Relaxed structures: Cs2CaF4

Films of Cs2CaF4 with (001) faces were cut to different thicknesses. Each has the bulk's composition, and bare surfaces. The in-plane lattice was held at the bulk's, and all atoms relaxed.

Cs2CaF4 (I4/mmm), relaxed in HSE06 (our DFT code):
{"group": "I4/mmm", "cell": {"a": 4.524, "c": 14.973}, "sites": [["Ca", "2a", 0, 0, 0], ["Cs", "4e", 0, 0, 0.3507], ["F", "4c", 0, 0.5, 0], ["F", "4e", 0, 0, 0.151]]}

Cs2CaF4 (I4/mmm), relaxed in vdW-DF3-opt2 (Quantum ESPRESSO):
{"group": "I4/mmm", "cell": {"a": 4.478, "c": 14.788}, "sites": [["Ca", "2a", 0, 0, 0], ["Cs", "4e", 0, 0, 0.3506], ["F", "4c", 0, 0.5, 0], ["F", "4e", 0, 0, 0.1527]]}

Cs2CaF4 (I4/mmm), relaxed in r2SCAN+SOC (our DFT code):
{"group": "I4/mmm", "cell": {"a": 4.489, "c": 14.873}, "sites": [["Ca", "2a", 0, 0, 0], ["Cs", "4e", 0, 0, 0.3507], ["F", "4c", 0, 0.5, 0], ["F", "4e", 0, 0, 0.1513]]}

The (001) surface of Cs2CaF4 (I4/mmm), 7.4 Å film, relaxed in HSE06 (our DFT code):
7
Lattice="4.5256 0 0 0 4.5256 0 0 0 17.4857" pbc="T T F"
Cs 0 0 6.498
F 2.263 2.263 6.502
F 2.263 0 8.743
F 0 2.263 8.743
Ca 2.263 2.263 8.743
Cs 0 0 10.988
F 2.263 2.263 10.984

The (001) surface of Cs2CaF4 (I4/mmm), 7.4 Å film, relaxed in PBEsol (our DFT code):
7
Lattice="4.4701 0 0 0 4.4701 0 0 0 17.4857" pbc="T T F"
Cs 0 0 6.548
F 2.235 2.235 6.52
F 2.235 0 8.743
F 0 2.235 8.743
Ca 2.235 2.235 8.743
Cs 0 0 10.938
F 2.235 2.235 10.966

The (001) surface of Cs2CaF4 (I4/mmm), 7.4 Å film, relaxed in r2SCAN (our DFT code):
7
Lattice="4.4921 0 0 0 4.4921 0 0 0 17.4857" pbc="T T F"
Cs 0 0 6.52
F 2.246 2.246 6.51
F 2.246 0 8.743
F 0 2.246 8.743
Ca 2.246 2.246 8.743
Cs 0 0 10.966
F 2.246 2.246 10.976

The (001) surface of Cs2CaF4 (I4/mmm), 7.4 Å film, relaxed in vdW-DF3-opt2 (Quantum ESPRESSO):
7
Lattice="4.4756 0 0 0 4.4756 0 0 0 17.4857" pbc="T T F"
Cs 0 0 6.521
F 2.238 2.238 6.5
F 2.238 0 8.743
F 0 2.238 8.743
Ca 2.238 2.238 8.743
Cs 0 0 10.964
F 2.238 2.238 10.985

The (001) surface of Cs2CaF4 (I4/mmm), 7.4 Å film, relaxed in r2SCAN+SOC (our DFT code):
7
Lattice="4.4882 0 0 0 4.4882 0 0 0 17.4857" pbc="T T F"
Cs 0 0 6.518
F 2.244 2.244 6.509
F 2.244 0 8.743
F 0 2.244 8.743
Ca 2.244 2.244 8.743
Cs 0 0 10.968
F 2.244 2.244 10.976

The (001) surface of Cs2CaF4 (I4/mmm), 14.7 Å film, relaxed in HSE06 (our DFT code):
14
Lattice="4.5256 0 0 0 4.5256 0 0 0 24.8381" pbc="T T F"
Cs 0 0 6.433
F 2.263 2.263 6.439
F 2.263 0 8.668
F 0 2.263 8.668
Ca 2.263 2.263 8.673
Cs 0 0 10.912
F 2.263 2.263 10.941
F 0 0 13.897
Cs 2.263 2.263 13.926
Ca 0 0 16.165
F 2.263 0 16.17
F 0 2.263 16.17
F 0 0 18.399
Cs 2.263 2.263 18.405

The (001) surface of Cs2CaF4 (I4/mmm), 14.7 Å film, relaxed in PBEsol (our DFT code):
14
Lattice="4.4701 0 0 0 4.4701 0 0 0 24.8381" pbc="T T F"
Cs 0 0 6.55
F 2.235 2.235 6.522
F 2.235 0 8.733
F 0 2.235 8.733
Ca 2.235 2.235 8.738
Cs 0 0 10.933
F 2.235 2.235 10.989
F 0 0 13.849
Cs 2.235 2.235 13.905
Ca 0 0 16.1
F 2.235 0 16.105
F 0 2.235 16.105
F 0 0 18.316
Cs 2.235 2.235 18.288

The (001) surface of Cs2CaF4 (I4/mmm), 14.7 Å film, relaxed in r2SCAN (our DFT code):
14
Lattice="4.4921 0 0 0 4.4921 0 0 0 24.8381" pbc="T T F"
Cs 0 0 6.481
F 2.246 2.246 6.472
F 2.246 0 8.695
F 0 2.246 8.695
Ca 2.246 2.246 8.698
Cs 0 0 10.922
F 2.246 2.246 10.955
F 0 0 13.883
Cs 2.246 2.246 13.916
Ca 0 0 16.14
F 2.246 0 16.143
F 0 2.246 16.143
F 0 0 18.366
Cs 2.246 2.246 18.357

The (001) surface of Cs2CaF4 (I4/mmm), 14.7 Å film, relaxed in vdW-DF3-opt2 (Quantum ESPRESSO):
14
Lattice="4.4756 0 0 0 4.4756 0 0 0 24.8381" pbc="T T F"
Cs 0 0 6.498
F 2.238 2.238 6.477
F 2.238 0 8.71
F 0 2.238 8.71
Ca 2.238 2.238 8.713
Cs 0 0 10.931
F 2.238 2.238 10.979
F 0 0 13.859
Cs 2.238 2.238 13.907
Ca 0 0 16.125
F 2.238 0 16.128
F 0 2.238 16.128
Cs 2.238 2.238 18.34
F 0 0 18.361

The (001) surface of Cs2CaF4 (I4/mmm), 14.7 Å film, relaxed in r2SCAN+SOC (our DFT code):
14
Lattice="4.4882 0 0 0 4.4882 0 0 0 24.8381" pbc="T T F"
Cs 0 0 6.477
F 2.244 2.244 6.469
F 2.244 0 8.693
F 0 2.244 8.693
Ca 2.244 2.244 8.696
Cs 0 0 10.922
F 2.244 2.244 10.954
F 0 0 13.884
Cs 2.244 2.244 13.916
Ca 0 0 16.142
F 2.244 0 16.145
F 0 2.244 16.145
F 0 0 18.369
Cs 2.244 2.244 18.361

The (001) surface of Cs2CaF4 (I4/mmm), 22.1 Å film, relaxed in HSE06 (our DFT code):
21
Lattice="4.5256 0 0 0 4.5256 0 0 0 32.1904" pbc="T T F"
Cs 0 0 6.371
F 2.263 2.263 6.376
F 2.263 0 8.606
F 0 2.263 8.606
Ca 2.263 2.263 8.611
Cs 0 0 10.85
F 2.263 2.263 10.878
F 0 0 13.834
Cs 2.263 2.263 13.862
Ca 0 0 16.095
F 2.263 0 16.095
F 0 2.263 16.095
Cs 2.263 2.263 18.328
F 0 0 18.356
Cs 0 0 21.34
F 2.263 2.263 21.312
F 2.263 0 23.584
F 0 2.263 23.584
Ca 2.263 2.263 23.579
Cs 0 0 25.819
F 2.263 2.263 25.814

The (001) surface of Cs2CaF4 (I4/mmm), 22.1 Å film, relaxed in PBEsol (our DFT code):
21
Lattice="4.4701 0 0 0 4.4701 0 0 0 32.1904" pbc="T T F"
F 2.235 2.235 6.525
Cs 0 0 6.552
F 2.235 0 8.735
F 0 2.235 8.735
Ca 2.235 2.235 8.739
Cs 0 0 10.934
F 2.235 2.235 10.99
F 0 0 13.852
Cs 2.235 2.235 13.908
Ca 0 0 16.095
F 2.235 0 16.095
F 0 2.235 16.095
F 0 0 18.338
Cs 2.235 2.235 18.283
F 2.235 2.235 21.2
Cs 0 0 21.256
F 2.235 0 23.455
F 0 2.235 23.455
Ca 2.235 2.235 23.451
Cs 0 0 25.638
F 2.235 2.235 25.666

The (001) surface of Cs2CaF4 (I4/mmm), 22.1 Å film, relaxed in r2SCAN (our DFT code):
21
Lattice="4.4921 0 0 0 4.4921 0 0 0 32.1904" pbc="T T F"
Cs 0 0 6.44
F 2.246 2.246 6.43
F 2.246 0 8.654
F 0 2.246 8.654
Ca 2.246 2.246 8.657
Cs 0 0 10.882
F 2.246 2.246 10.914
F 0 0 13.844
Cs 2.246 2.246 13.876
Ca 0 0 16.095
F 2.246 0 16.095
F 0 2.246 16.095
F 0 0 18.346
Cs 2.246 2.246 18.314
Cs 0 0 21.309
F 2.246 2.246 21.276
F 2.246 0 23.537
F 0 2.246 23.537
Ca 2.246 2.246 23.533
Cs 0 0 25.75
F 2.246 2.246 25.76

The (001) surface of Cs2CaF4 (I4/mmm), 22.1 Å film, relaxed in vdW-DF3-opt2 (Quantum ESPRESSO):
21
Lattice="4.4756 0 0 0 4.4756 0 0 0 32.1904" pbc="T T F"
F 2.238 2.238 6.444
Cs 0 0 6.467
F 2.238 0 8.677
F 0 2.238 8.677
Ca 2.238 2.238 8.68
Cs 0 0 10.9
F 2.238 2.238 10.947
F 0 0 13.834
Cs 2.238 2.238 13.88
Ca 0 0 16.095
F 2.238 0 16.095
F 0 2.238 16.095
Cs 2.238 2.238 18.31
F 0 0 18.356
F 2.238 2.238 21.244
Cs 0 0 21.29
F 2.238 0 23.513
F 0 2.238 23.513
Ca 2.238 2.238 23.511
Cs 0 0 25.724
F 2.238 2.238 25.746

The (001) surface of Cs2CaF4 (I4/mmm), 22.1 Å film, relaxed in r2SCAN+SOC (our DFT code):
21
Lattice="4.4882 0 0 0 4.4882 0 0 0 32.1904" pbc="T T F"
Cs 0 0 6.434
F 2.244 2.244 6.425
F 2.244 0 8.648
F 0 2.244 8.648
Ca 2.244 2.244 8.652
Cs 0 0 10.879
F 2.244 2.244 10.909
F 0 0 13.844
Cs 2.244 2.244 13.874
Ca 0 0 16.095
F 2.244 0 16.095
F 0 2.244 16.095
F 0 0 18.347
Cs 2.244 2.244 18.317
Cs 0 0 21.312
F 2.244 2.244 21.281
F 2.244 0 23.542
F 0 2.244 23.542
Ca 2.244 2.244 23.539
Cs 0 0 25.757
F 2.244 2.244 25.765
